UMo2 (Cmcm)

UMo2 was modelled from URe2 (Cmcm) by replacing Re by Mo.

How was it computed?
Structure relaxed by r2SCAN in our DFT code. Also run on that structure: the hybrid HSE06 (our DFT code). Relaxed separately: PBEsol (our DFT code).

Computing times, on virtual CPUs of a shared AMD EPYC server
Method | k-points | One run
r2SCAN (our DFT code) | 7×7×4 | 3 min on 2 CPUs
r2SCAN (VASP) | 7×7×4 | not given
PBEsol (our DFT code) | 7×7×4 | 1.8 min on 1 CPU
OFR2 (VASP) | 7×7×4 | not given
r2SCAN (our DFT code, second run) | 7×7×4 | 3.4 min on 1 CPU
HSE06 (our DFT code) | 7×7×4 | 4.2 min on 16 CPUs
HSEsol (our DFT code) | 7×7×4 | 3.7 min on 16 CPUs
One run is the wall time to compute the 12-atom cell from scratch, at fixed geometry with those k-points, plus any analysis of its bands, orbitals and charges, which differs between methods.

Spin-orbit coupling is left out of the properties listed below, though it is strong in a 5f shell. Spin-orbit coupling splits 5f bands by about 1 eV, so the gaps, masses and densities of states of a method without it are rough. HSE06 tends to make a metal's bands too wide and its moments too large, so a GGA is often nearer to measurement. The density of states is a broadened average over interpolated bands, and can be 20% or more from the value at the Fermi level itself.

Where are the atoms?
The crystal is orthorhombic (Cmcm). Its primitive cell in extended XYZ format, in Å:
12
Lattice="-5.3942 -0.1119 0 2.0902 -4.974 0 0 0 8.1259" pbc="T T T"
Mo -2.932 -1.711 6.094
Mo -1.778 -4.257 6.094
Mo -1.526 -0.829 2.031
Mo -1.652 -2.543 4.063
Mo -0.137 -1.731 6.094
Mo -3.167 -3.355 2.031
Mo -0.372 -3.375 2.031
Mo -1.652 -2.543 0
U -4.291 -0.828 0.606
U 0.987 -4.257 4.669
U 0.987 -4.257 7.52
U -4.291 -0.828 3.457

What does the calculation predict?
Property | Method and value
Formation energy (eV/atom) | r2SCAN gives 0.327, PBEsol gives 0.319
Volume per atom (Å³) | r2SCAN gives 18.33, PBEsol gives 17.86
Density of states within 0.4 eV of E_F (states/eV per atom) | r2SCAN gives 1.75, HSE06 gives 1.15, PBEsol gives 1.88
Highest phonon at Γ (cm⁻¹) | PBEsol gives 296

It has no band gap in r2SCAN, and the states at the Fermi level are mainly U f and Mo d. It has none in HSE06 or HSEsol either. The machine-learned potential PET-OMat-S has no result, as it relaxes the crystal to another structure.

What is known of its stability?
At 0 K, PBEsol finds almost no stiffness against one strain. In r2SCAN it is unstable against its elements.